Computed properties of MgYScNi2 (I-4m2)

This crystal was derived from MgLaScPt2 (I-4m2) by replacing La by Y, then replacing Pt by Ni.

How was it computed?
r2SCAN: meta-GGA DFT (our DFT code), gave the structure
HSE06: hybrid DFT (our DFT code), relaxed for itself
PBEsol: plane-wave DFT (our DFT code), relaxed for itself
SevenNet-0: machine-learned potential, relaxed for itself

Computing times, on virtual CPUs of a shared Intel Xeon server
Method | k-points | One run
r2SCAN (our DFT code) | 9×9×9 | 2.7 min on 1 CPU
PBEsol (our DFT code) | 9×9×9 | 1.9 min on 1 CPU
mBEEF (VASP) | 9×9×9 | not given
r2SCAN (our DFT code, second run) | 9×9×9 | 97 s on 1 CPU
HISS (our DFT code) | 7×7×7 | 2.4 min on 4 CPUs
HSE06 (our DFT code) | 7×7×7 | 2.2 min on 4 CPUs
SevenNet-0 | n/a | under 1 s on 1 CPU
PBEsol+DMFT (w2dynamics) | 10×10×10 | not given
One run is the wall time to compute the 5-atom cell from scratch, at fixed geometry with those k-points, plus any analysis of its bands, orbitals and charges, which differs between methods. DMFT's k-points and times are for primitive cells, which can have fewer atoms, and one run covers its bands and all the iterations of its loop.

The properties listed below are for a state with no moment on Ni. HSE06 tends to make a metal's bands too wide and its moments too large, so a GGA is often nearer to measurement. The density of states is a broadened average over interpolated bands, and can be 20% or more from the value at the Fermi level itself.

What does the calculation predict?
Property | Method and value
Formation energy (eV/atom) | r2SCAN gives −0.244, HSE06 gives −0.262, PBEsol gives −0.252, SevenNet-0 gives −0.328
Volume per atom (Å³) | r2SCAN gives 18.91, HSE06 gives 18.98, PBEsol gives 18.39, SevenNet-0 gives 19.14
Bulk modulus (GPa) | PBEsol gives 84, SevenNet-0 gives 82
Density of states at E_F (states/eV per atom) | r2SCAN gives 0.78, HSE06 gives 0.59, PBEsol gives 0.85
Shear modulus (GPa) | PBEsol gives 11, SevenNet-0 gives 16
Highest phonon at Γ (cm⁻¹) | r2SCAN gives 335, HSE06 gives 338, PBEsol gives 340, SevenNet-0 gives 281

It has no band gap in r2SCAN, and the states at the Fermi level are mainly Y d, Sc d and Ni d. It has none in HISS or HSE06 either. Dynamical mean-field theory (PBEsol+DMFT in w2dynamics; U = 8.5 eV and J = 0.93 eV on Ni d) describes the paramagnet at 600 K. Such results depend on U and J. The paramagnet is a Fermi liquid. It has a mass enhancement of 1.1 and no large unscreened d moment.

What is known of its stability?
At 0 K, r2SCAN finds no imaginary vibration at the zone centre.

Where are the atoms?
The crystal is tetragonal (I-4m2). Its primitive cell in extended XYZ format, in Å:
5
Lattice="0.0015 -4.1001 0 -4.1001 -0.0015 0 2.0493 2.0508 -5.6249" pbc="T T T"
Mg -2.05 -0.001 -2.812
Sc 0.001 -2.05 -2.812
Y 0 0 0
Ni -2.049 -2.051 -1.129
Ni 0 0 -4.496